Magnetic moments of Eu5Si2Bi2 (Cmce)

The starting structure is that of Tm5Si2Sb2 (Cmce), with Tm replaced by Eu, and Sb replaced by Bi.

VASP relaxed the atoms and the lattice in PBE+U, with PBE PAW potentials (Si, Eu, Bi), a 520 eV cutoff, Gaussian smearing of 0.1 eV, U = 6 eV on Eu f and 4×4×3 k-points along the computed cell's own vectors. The spins are collinear and spin–orbit coupling is left out, so no moment has an orbital part. An atom's moment is the part within a sphere round it, so the atoms' moments needn't add up to the cell's. In a test, a search of spin orders like the one below ended with antiparallel spins for three in four known antiferromagnets, and with parallel ones for seven in eight ferromagnets.

Computing times, on virtual CPUs of a shared server
Method | k-points | Work | Runs | Total CPU time
PBE+U (VASP) | 4×4×3 | 1 cell of 18 atoms, relaxed | 5 | 89 h
A total includes any relaxation, mostly from another method's geometry, and further runs for band edges, spin states, other properties or references, whose cells and meshes can differ.

The PBE+U formation energy is against the pure elements, each relaxed by the same method, and has no fitted corrections. In a test on known compounds, such values lay typically 0.05 eV per atom from measured enthalpies, and over 0.18 in one case of ten. It doesn't show whether the crystal is stable against other compounds.

The crystal is orthorhombic, Cmce (No. 64), with a = 16.601 Å, b = 8.539 Å, c = 8.350 Å. These and the sites are of the conventional cell, and the computed one has 18 atoms.

Element | Site | Position | Spin moment in PBE+U (μB)
Si | 8f | 0, 0.0980, 0.3989 | 0.04
Eu | 16g | 0.1330, 0.3178, 0.1781 | 6.76
Eu | 4a | 0, 0, 0 | 6.78
Bi | 8d | 0.2105, 0, 0 | −0.07

Net spin moment of the 18-atom cell: PBE+U gives 72.38 μB
Formation energy: PBE+U gives −0.623 eV/atom
Volume: PBE+U gives 32.88 Å³ per atom

In PBE+U the state given has parallel spins, and no gap or one of under 0.1 eV. Its spins started with sizes of 7 μB on Eu. The crystal was first relaxed from a start with parallel spins, and two other patterns of signs were then tried at that geometry. The first state is the one given. The nearest other had antiparallel spins that don't cancel, with a net moment of 58.26 μB for this cell, and lay 1 meV per atom of Eu above it. So small a difference leaves the true order open. The relaxation kept the symmetry of the atoms and their starting spins. Any distortions of under 0.02 Å were then averaged out.